Relaxed structures: CdZn5S4Te2

In CdZn5S4Te2, every Cd atom was replaced by Be or Mg. Each began in the structure of CdZn5S4Te2, and the atoms and the lattice relaxed within its symmetry.

CdZn5S4Te2 (Cm), relaxed in r2SCAN (our DFT code):
{"group": "Cm", "cell": {"a": 14.987, "b": 4.046, "c": 9.605, "beta": 105.87}, "sites": [["Cd", "2a", 0.2786, 0.5, 0.56], ["S", "2a", 0.1419, 0.5, 0.6729], ["S", "2a", 0.2659, 0, 0.3973], ["S", "2a", 0.4401, 0.5, 0.7351], ["S", "2a", 0.4849, 0.5, 0.3588], ["Te", "2a", 0.0975, 0.5, 0.0785], ["Te", "2a", 0.3218, 0, 0.0062], ["Zn", "2a", 0.0542, 0, 0.61], ["Zn", "2a", 0.1103, 0, 0.25], ["Zn", "2a", 0.2138, 0.5, 0.9218], ["Zn", "2a", 0.3934, 0, 0.2929], ["Zn", "2a", 0.4475, 0, 0.8666]]}

CdZn5S4Te2 (Cm), relaxed in AM05 (SIESTA):
{"group": "Cm", "cell": {"a": 14.974, "b": 4.064, "c": 9.64, "beta": 105.73}, "sites": [["Cd", "2a", 0.279, 0.5, 0.5598], ["S", "2a", 0.1417, 0.5, 0.6705], ["S", "2a", 0.2663, 0, 0.4002], ["S", "2a", 0.4395, 0.5, 0.7346], ["S", "2a", 0.4843, 0.5, 0.3589], ["Te", "2a", 0.0978, 0.5, 0.0797], ["Te", "2a", 0.3216, 0, 0.0064], ["Zn", "2a", 0.0541, 0, 0.6097], ["Zn", "2a", 0.1109, 0, 0.2528], ["Zn", "2a", 0.213, 0.5, 0.9183], ["Zn", "2a", 0.3938, 0, 0.2938], ["Zn", "2a", 0.4481, 0, 0.8652]]}

BeZn5S4Te2 (Cm), relaxed in PBEsol (our DFT code):
{"group": "Cm", "cell": {"a": 14.397, "b": 3.895, "c": 9.343, "beta": 106.02}, "sites": [["Be", "2a", 0.2803, 0.5, 0.5603], ["S", "2a", 0.1577, 0.5, 0.6577], ["S", "2a", 0.2669, 0, 0.4366], ["S", "2a", 0.4242, 0.5, 0.7096], ["S", "2a", 0.4825, 0.5, 0.357], ["Te", "2a", 0.0971, 0.5, 0.0731], ["Te", "2a", 0.3241, 0, 0.0163], ["Zn", "2a", 0.0592, 0, 0.6068], ["Zn", "2a", 0.1146, 0, 0.2568], ["Zn", "2a", 0.2152, 0.5, 0.913], ["Zn", "2a", 0.3875, 0, 0.3081], ["Zn", "2a", 0.4408, 0, 0.8548]]}

MgZn5S4Te2 (Cm), relaxed in r2SCAN (our DFT code):
{"group": "Cm", "cell": {"a": 14.895, "b": 4.029, "c": 9.538, "beta": 105.86}, "sites": [["Mg", "2a", 0.2792, 0.5, 0.5576], ["S", "2a", 0.1452, 0.5, 0.6686], ["S", "2a", 0.2662, 0, 0.4077], ["S", "2a", 0.4366, 0.5, 0.7294], ["S", "2a", 0.4841, 0.5, 0.3586], ["Te", "2a", 0.0976, 0.5, 0.0778], ["Te", "2a", 0.322, 0, 0.0081], ["Zn", "2a", 0.0553, 0, 0.6104], ["Zn", "2a", 0.1111, 0, 0.2517], ["Zn", "2a", 0.2141, 0.5, 0.9197], ["Zn", "2a", 0.392, 0, 0.2961], ["Zn", "2a", 0.4466, 0, 0.8644]]}

MgZn5S4Te2 (Cm), relaxed in AM05 (SIESTA):
{"group": "Cm", "cell": {"a": 14.927, "b": 4.053, "c": 9.583, "beta": 105.76}, "sites": [["Mg", "2a", 0.2794, 0.5, 0.5591], ["S", "2a", 0.1435, 0.5, 0.6668], ["S", "2a", 0.2671, 0, 0.4087], ["S", "2a", 0.4373, 0.5, 0.7307], ["S", "2a", 0.4836, 0.5, 0.3578], ["Te", "2a", 0.0979, 0.5, 0.0795], ["Te", "2a", 0.3214, 0, 0.0071], ["Zn", "2a", 0.0545, 0, 0.6091], ["Zn", "2a", 0.1122, 0, 0.2544], ["Zn", "2a", 0.2129, 0.5, 0.9166], ["Zn", "2a", 0.3926, 0, 0.2961], ["Zn", "2a", 0.4476, 0, 0.8639]]}

MgZn5S4Te2 (Cm), held on the lattice of CdZn5S4Te2, relaxed in r2SCAN (our DFT code):
{"group": "Cm", "cell": {"a": 14.988, "b": 4.046, "c": 9.605, "beta": 105.87}, "sites": [["Mg", "2a", 0.279, 0.5, 0.5573], ["S", "2a", 0.1454, 0.5, 0.6694], ["S", "2a", 0.2661, 0, 0.4072], ["S", "2a", 0.4364, 0.5, 0.7292], ["S", "2a", 0.4846, 0.5, 0.359], ["Te", "2a", 0.0974, 0.5, 0.0772], ["Te", "2a", 0.322, 0, 0.0083], ["Zn", "2a", 0.0551, 0, 0.6106], ["Zn", "2a", 0.1112, 0, 0.251], ["Zn", "2a", 0.2142, 0.5, 0.9201], ["Zn", "2a", 0.3921, 0, 0.2962], ["Zn", "2a", 0.4464, 0, 0.8645]]}

MgZn5S4Te2 (Cm), held on the lattice of CdZn5S4Te2, relaxed in PBEsol (our DFT code):
{"group": "Cm", "cell": {"a": 14.861, "b": 4.014, "c": 9.546, "beta": 105.88}, "sites": [["Mg", "2a", 0.279, 0.5, 0.5577], ["S", "2a", 0.1448, 0.5, 0.6696], ["S", "2a", 0.2662, 0, 0.4058], ["S", "2a", 0.4371, 0.5, 0.7303], ["S", "2a", 0.4844, 0.5, 0.3588], ["Te", "2a", 0.0974, 0.5, 0.0776], ["Te", "2a", 0.3222, 0, 0.0084], ["Zn", "2a", 0.0551, 0, 0.6104], ["Zn", "2a", 0.1111, 0, 0.2514], ["Zn", "2a", 0.2139, 0.5, 0.9198], ["Zn", "2a", 0.3923, 0, 0.2958], ["Zn", "2a", 0.4466, 0, 0.8645]]}
